Relaxed structures: PdAg5

Biaxial strain was applied to PdAg5 in the (100) plane. Positive strain is tensile. The atoms and the rest of the lattice relaxed, so that the only stress is the imposed one.

PdAg5 (Cmmm), relaxed in r2SCAN+D3(BJ)-ATM:
{"group": "Cmmm", "cell": {"a": 4.083, "b": 12.058, "c": 4.047}, "sites": [["Ag", "2c", 0, 0.5, 0.5], ["Ag", "4i", 0, 0.3345, 0], ["Ag", "4j", 0, 0.1648, 0.5], ["Pd", "2a", 0, 0, 0]]}

PdAg5 (Cmmm), +0.8% biaxial strain in the (100) plane, relaxed in r2SCAN:
{"group": "Cmmm", "cell": {"a": 4.053, "b": 12.208, "c": 4.098}, "sites": [["Ag", "2c", 0, 0.5, 0.5], ["Ag", "4i", 0, 0.3347, 0], ["Ag", "4j", 0, 0.1646, 0.5], ["Pd", "2a", 0, 0, 0]]}

PdAg5 (Cmmm), +0.8% biaxial strain in the (100) plane, relaxed in PBEsol:
{"group": "Cmmm", "cell": {"a": 4.004, "b": 12.063, "c": 4.052}, "sites": [["Ag", "2c", 0, 0.5, 0.5], ["Ag", "4i", 0, 0.3345, 0], ["Ag", "4j", 0, 0.1649, 0.5], ["Pd", "2a", 0, 0, 0]]}

PdAg5 (Cmmm), +0.8% biaxial strain in the (100) plane, relaxed in r2SCAN+D3(BJ)-ATM:
{"group": "Cmmm", "cell": {"a": 4.036, "b": 12.154, "c": 4.08}, "sites": [["Ag", "2c", 0, 0.5, 0.5], ["Ag", "4i", 0, 0.3346, 0], ["Ag", "4j", 0, 0.1648, 0.5], ["Pd", "2a", 0, 0, 0]]}

PdAg5 (Cmmm), +0.8% biaxial strain in the (100) plane, relaxed in HSE06:
{"group": "Cmmm", "cell": {"a": 4.071, "b": 12.251, "c": 4.159}, "sites": [["Ag", "2c", 0, 0.5, 0.5], ["Ag", "4i", 0, 0.3349, 0], ["Ag", "4j", 0, 0.1644, 0.5], ["Pd", "2a", 0, 0, 0]]}

PdAg5 (Cmmm), +1.6% biaxial strain in the (100) plane, relaxed in r2SCAN:
{"group": "Cmmm", "cell": {"a": 4.007, "b": 12.305, "c": 4.13}, "sites": [["Ag", "2c", 0, 0.5, 0.5], ["Ag", "4i", 0, 0.3348, 0], ["Ag", "4j", 0, 0.1646, 0.5], ["Pd", "2a", 0, 0, 0]]}

PdAg5 (Cmmm), +1.6% biaxial strain in the (100) plane, relaxed in PBEsol:
{"group": "Cmmm", "cell": {"a": 3.958, "b": 12.159, "c": 4.084}, "sites": [["Ag", "2c", 0, 0.5, 0.5], ["Ag", "4i", 0, 0.3346, 0], ["Ag", "4j", 0, 0.1649, 0.5], ["Pd", "2a", 0, 0, 0]]}

PdAg5 (Cmmm), +1.6% biaxial strain in the (100) plane, relaxed in r2SCAN+D3(BJ)-ATM:
{"group": "Cmmm", "cell": {"a": 3.99, "b": 12.25, "c": 4.112}, "sites": [["Ag", "2c", 0, 0.5, 0.5], ["Ag", "4i", 0, 0.3347, 0], ["Ag", "4j", 0, 0.1648, 0.5], ["Pd", "2a", 0, 0, 0]]}

PdAg5 (Cmmm), +1.6% biaxial strain in the (100) plane, relaxed in HSE06:
{"group": "Cmmm", "cell": {"a": 4.024, "b": 12.349, "c": 4.192}, "sites": [["Ag", "2c", 0, 0.5, 0.5], ["Ag", "4i", 0, 0.335, 0], ["Ag", "4j", 0, 0.1644, 0.5], ["Pd", "2a", 0, 0, 0]]}

PdAg5 (Cmmm), +2.4% biaxial strain in the (100) plane, relaxed in r2SCAN:
{"group": "Cmmm", "cell": {"a": 3.959, "b": 12.402, "c": 4.163}, "sites": [["Ag", "2c", 0, 0.5, 0.5], ["Ag", "4i", 0, 0.3348, 0], ["Ag", "4j", 0, 0.1646, 0.5], ["Pd", "2a", 0, 0, 0]]}

PdAg5 (Cmmm), +2.4% biaxial strain in the (100) plane, relaxed in PBEsol:
{"group": "Cmmm", "cell": {"a": 3.909, "b": 12.255, "c": 4.117}, "sites": [["Ag", "2c", 0, 0.5, 0.5], ["Ag", "4i", 0, 0.3346, 0], ["Ag", "4j", 0, 0.1649, 0.5], ["Pd", "2a", 0, 0, 0]]}

PdAg5 (Cmmm), +2.4% biaxial strain in the (100) plane, relaxed in r2SCAN+D3(BJ)-ATM:
{"group": "Cmmm", "cell": {"a": 3.942, "b": 12.347, "c": 4.145}, "sites": [["Ag", "2c", 0, 0.5, 0.5], ["Ag", "4i", 0, 0.3347, 0], ["Ag", "4j", 0, 0.1648, 0.5], ["Pd", "2a", 0, 0, 0]]}

PdAg5 (Cmmm), +2.4% biaxial strain in the (100) plane, relaxed in HSE06:
{"group": "Cmmm", "cell": {"a": 3.977, "b": 12.446, "c": 4.225}, "sites": [["Ag", "2c", 0, 0.5, 0.5], ["Ag", "4i", 0, 0.3351, 0], ["Ag", "4j", 0, 0.1644, 0.5], ["Pd", "2a", 0, 0, 0]]}

PdAg5 (Cmmm), +2.4% biaxial strain in the (100) plane, other dimensions held, relaxed in r2SCAN:
{"group": "Cmmm", "cell": {"a": 4.1, "b": 12.402, "c": 4.163}, "sites": [["Ag", "2c", 0, 0.5, 0.5], ["Ag", "4i", 0, 0.3351, 0], ["Ag", "4j", 0, 0.1642, 0.5], ["Pd", "2a", 0, 0, 0]]}

PdAg5 (Cmmm), +2.4% biaxial strain in the (100) plane, other dimensions held, relaxed in PBEsol:
{"group": "Cmmm", "cell": {"a": 4.05, "b": 12.255, "c": 4.117}, "sites": [["Ag", "2c", 0, 0.5, 0.5], ["Ag", "4i", 0, 0.3349, 0], ["Ag", "4j", 0, 0.1645, 0.5], ["Pd", "2a", 0, 0, 0]]}

PdAg5 (Cmmm), +2.4% biaxial strain in the (100) plane, other dimensions held, relaxed in r2SCAN+D3(BJ)-ATM:
{"group": "Cmmm", "cell": {"a": 4.083, "b": 12.347, "c": 4.145}, "sites": [["Ag", "2c", 0, 0.5, 0.5], ["Ag", "4i", 0, 0.3349, 0], ["Ag", "4j", 0, 0.1643, 0.5], ["Pd", "2a", 0, 0, 0]]}

PdAg5 (Cmmm), +2.4% biaxial strain in the (100) plane, other dimensions held, relaxed in HSE06:
{"group": "Cmmm", "cell": {"a": 4.112, "b": 12.446, "c": 4.225}, "sites": [["Ag", "2c", 0, 0.5, 0.5], ["Ag", "4i", 0, 0.3353, 0], ["Ag", "4j", 0, 0.1639, 0.5], ["Pd", "2a", 0, 0, 0]]}
